Relaxed structures: GeSi3

In GeSi3, every Ge atom was replaced by C or Sn. Each began in the structure of GeSi3, and the atoms and the lattice relaxed within its symmetry.

GeSi3 (R-3m), relaxed in r2SCAN (VASP):
{"group": "R-3m", "cell": {"a": 4.894, "c": 12.774}, "sites": [["Ge", "3b", 0, 0, 0.5], ["Si", "9e", 0, 0.5, 0]]}

GeSi3 (R-3m), relaxed in PBEsol (GPAW):
{"group": "R-3m", "cell": {"a": 4.912, "c": 12.84}, "sites": [["Ge", "3b", 0, 0, 0.5], ["Si", "9e", 0, 0.5, 0]]}

GeSi3 (R-3m), relaxed in revTPSS (VASP):
{"group": "R-3m", "cell": {"a": 4.891, "c": 12.767}, "sites": [["Ge", "3b", 0, 0, 0.5], ["Si", "9e", 0, 0.5, 0]]}

GeSi3 (R-3m), relaxed in LDA (CP2K):
{"group": "R-3m", "cell": {"a": 4.857, "c": 12.681}, "sites": [["Ge", "3b", 0, 0, 0.5], ["Si", "9e", 0, 0.5, 0]]}

CSi3 (R-3m), unstable to distortion according to a learned potential, relaxed in r2SCAN (VASP):
{"group": "R-3m", "cell": {"a": 4.735, "c": 9.473}, "sites": [["C", "3b", 0, 0, 0.5], ["Si", "9e", 0, 0.5, 0]]}

CSi3 (R-3m), unstable to distortion according to a learned potential, relaxed in PBEsol (GPAW):
{"group": "R-3m", "cell": {"a": 4.774, "c": 9.359}, "sites": [["C", "3b", 0, 0, 0.5], ["Si", "9e", 0, 0.5, 0]]}

CSi3 (R-3m), unstable to distortion according to a learned potential, relaxed in revTPSS (VASP):
{"group": "R-3m", "cell": {"a": 4.754, "c": 9.344}, "sites": [["C", "3b", 0, 0, 0.5], ["Si", "9e", 0, 0.5, 0]]}

CSi3 (R-3m), unstable to distortion according to a learned potential, relaxed in LDA (CP2K):
{"group": "R-3m", "cell": {"a": 4.715, "c": 9.241}, "sites": [["C", "3b", 0, 0, 0.5], ["Si", "9e", 0, 0.5, 0]]}

SnSi3 (R-3m), unstable to distortion according to a learned potential, relaxed in r2SCAN (VASP):
{"group": "R-3m", "cell": {"a": 4.907, "c": 14.277}, "sites": [["Si", "9e", 0, 0.5, 0], ["Sn", "3b", 0, 0, 0.5]]}

SnSi3 (R-3m), unstable to distortion according to a learned potential, relaxed in PBEsol (GPAW):
{"group": "R-3m", "cell": {"a": 4.914, "c": 14.272}, "sites": [["Si", "9e", 0, 0.5, 0], ["Sn", "3b", 0, 0, 0.5]]}

SnSi3 (R-3m), unstable to distortion according to a learned potential, relaxed in revTPSS (VASP):
{"group": "R-3m", "cell": {"a": 4.898, "c": 14.323}, "sites": [["Si", "9e", 0, 0.5, 0], ["Sn", "3b", 0, 0, 0.5]]}

SnSi3 (R-3m), unstable to distortion according to a learned potential, relaxed in LDA (CP2K):
{"group": "R-3m", "cell": {"a": 4.86, "c": 14.181}, "sites": [["Si", "9e", 0, 0.5, 0], ["Sn", "3b", 0, 0, 0.5]]}

SnSi3 (R-3m), held on the lattice of GeSi3, relaxed in r2SCAN (VASP):
{"group": "R-3m", "cell": {"a": 4.894, "c": 12.773}, "sites": [["Si", "9e", 0, 0.5, 0], ["Sn", "3b", 0, 0, 0.5]]}

SnSi3 (R-3m), held on the lattice of GeSi3, relaxed in PBEsol (GPAW):
{"group": "R-3m", "cell": {"a": 4.912, "c": 12.84}, "sites": [["Si", "9e", 0, 0.5, 0], ["Sn", "3b", 0, 0, 0.5]]}

SnSi3 (R-3m), held on the lattice of GeSi3, relaxed in revTPSS (VASP):
{"group": "R-3m", "cell": {"a": 4.891, "c": 12.767}, "sites": [["Si", "9e", 0, 0.5, 0], ["Sn", "3b", 0, 0, 0.5]]}

SnSi3 (R-3m), held on the lattice of GeSi3, relaxed in LDA (CP2K):
{"group": "R-3m", "cell": {"a": 4.857, "c": 12.68}, "sites": [["Si", "9e", 0, 0.5, 0], ["Sn", "3b", 0, 0, 0.5]]}
